Relaxed structures: Gd2GeO5

In Gd2GeO5, one Ge atom in 4 was replaced by Na or W. All runs used one cell of 32 atoms, in which the atoms and the lattice relaxed.

Gd2GeO5 (P21/c), spin-polarized, relaxed in PBEsol:
{"group": "P2_1/c", "cell": {"a": 9.28, "b": 7.062, "c": 6.791, "beta": 105.11}, "sites": [["Gd", "4e", 0.0252, 0.1279, 0.2313], ["Gd", "4e", 0.3666, 0.1352, 0.0437], ["Ge", "4e", 0.3028, 0.591, 0.0241], ["O", "4e", 0.1086, 0.6336, 0.9934], ["O", "4e", 0.11, 0.1164, 0.933], ["O", "4e", 0.284, 0.0857, 0.3273], ["O", "4e", 0.3881, 0.7009, 0.485], ["O", "4e", 0.3965, 0.0616, 0.7203]]}

Na substituting for Ge in Gd2GeO5 (P21/c), 1 in 4, spin-polarized, relaxed in PBEsol:
32
Lattice="1.8209 -0.0577 -6.3354 -0.0198 -7.0853 -0.0704 -9.4902 -0.0266 0.0427" pbc="T T T"
O 0.594 -6.287 -5.978
Ge -4.879 -4.359 -5.979
Gd -4.407 -0.964 -5.837
O -1.205 -4.132 -5.513
O -3.906 -3.128 -4.861
O -2.516 -6.972 -4.67
Gd 1.049 -4.432 -4.705
Gd -7.753 -0.77 -4.616
O -5.1 -4.734 -4.135
O -5.552 -0.877 -3.992
Gd -2.432 -4.509 -3.621
O -7.486 -2.764 -3.518
O -7.794 -6.094 -3.295
Ge -1.901 -0.739 -3.177
O -0.158 -0.981 -3.087
Gd -5.334 -2.72 -2.862
O -0.39 -4.269 -2.809
Na -5.71 -6.22 -2.589
O -2.639 -2.238 -2.619
O -2.112 -6.423 -2.174
O -3.637 -4.203 -1.659
Gd 0.207 -6.14 -1.602
Gd -8.763 -2.666 -1.581
O -4.578 -0.892 -1.35
O -6.541 -2.939 -0.903
Ge -2.774 -2.969 -0.669
Gd -3.345 -6.139 -0.298
O -5.814 -5.712 -0.254
O -8.306 -0.768 -0.316
O -1.142 -2.533 -0.172
O -3.877 -1.524 -0.231
O -8.466 -4.5 -0.067

W substituting for Ge in Gd2GeO5 (P21/c), 1 in 4, spin-polarized, relaxed in PBEsol:
32
Lattice="1.4291 -0.0072 -6.6489 -0.0376 -7.0375 -0.0157 -9.4323 -0.0547 -0.506" pbc="T T T"
Gd -4.719 -1.094 -6.976
Gd -1.925 -6.045 -6.801
Ge -1.416 -2.81 -6.764
O -2.376 -1.362 -6.758
O 0.343 -2.492 -6.593
O 0.28 -6.2 -6.245
O -4.835 -3.152 -5.81
Gd -8.089 -0.917 -5.616
O -1.519 -4.006 -5.418
Gd 0.745 -4.367 -4.955
O -5.867 -0.647 -5.015
O -2.465 -6.508 -4.669
O -7.636 -2.772 -4.327
O -7.781 -6.12 -4.166
Gd -5.426 -2.542 -3.706
W -5.945 -6.269 -3.613
O -4.881 -4.816 -3.493
Gd -2.542 -4.479 -3.451
O -3.059 -2.155 -3.52
Ge -2.118 -0.696 -3.433
O -0.362 -1.034 -3.215
O -0.392 -4.373 -2.85
O -5.403 -0.629 -2.461
Gd -8.793 -2.74 -2.293
O -2.273 -6.552 -2.092
O -6.518 -3.06 -1.747
Gd 0.018 -6.213 -1.577
O -3.196 -3.999 -1.345
O -8.316 -0.905 -1.003
O -8.41 -4.586 -0.641
O -5.702 -5.762 -0.394
Ge -6.648 -4.296 -0.434
